Crystal record: Cs2PbSnBrCl5 (I4mm)

This crystal was modelled from Cs2PbSnBr6 (Fm-3m; itself made from CsPbBr3 by substitution) by replacing 83.3% of the Br by Cl in an ordered pattern.

r2SCAN: meta-GGA DFT (VASP), gave the structure
PBE0@PBE: hybrid DFT (GPAW), at the r2SCAN geometry
PBEsol: plane-wave DFT (GPAW), relaxed for itself

Computing times, on virtual CPUs of a shared Intel Xeon server
Method | k-points | One run
r2SCAN (VASP) | 4×4×4 | not given
r2SCAN (GPAW) | 4×4×4 | 5 min on 8 CPUs
PBEsol (GPAW) | 4×4×4 | 5 min on 2 CPUs
PBE0@PBE (GPAW) | 2×2×2 | 2.2 min on 2 CPUs
One run is the wall time to compute the 10-atom cell from scratch, at fixed geometry with those k-points, plus any analysis of its bands, orbitals and charges, which differs between methods.

A machine-learned potential finds that this structure, once disturbed, distorts and gains at least 8 meV per atom. Spin-orbit coupling is left out of the properties listed below, though the crystal holds Pb. The formation energy's elemental references include the Br2 molecule.

Property | Method and value
Band gap (eV) | r2SCAN gives 1.57, PBE0@PBE gives 2.49, PBEsol gives 1.19
Formation energy (eV/atom) | r2SCAN gives −1.660, PBEsol gives −1.506
Volume per atom (Å³) | r2SCAN gives 36.31, PBEsol gives 35.29
Harmonic-mean electron mass (m_e) | r2SCAN gives 0.273, PBEsol gives 0.229
Harmonic-mean hole mass (m_e) | r2SCAN gives 0.16, PBEsol gives 0.16

In r2SCAN the gap is direct; the valence edge is mainly Cl p and Sn s; the conduction edge is mainly Sn p and Pb p.

At 0 K, the machine-learned potential PET-MAD-S 1.6 finds it unstable, with imaginary vibration at the zone centre (down to 52i cm⁻¹).

{"space_group": "I4mm (No. 107)", "abc_angstrom": [7.939, 7.939, 11.522], "angles": [90, 90, 90], "sites": [["Cl", "8c", 0.2527, 0.2527, 0.005], ["Br", "2a", 0, 0, 0.2511], ["Cl", "2a", 0, 0, 0.7459], ["Sn", "2a", 0, 0, 0.5059], ["Cs", "4b", 0, 0.5, 0.2412], ["Pb", "2a", 0, 0, 0.9948]]}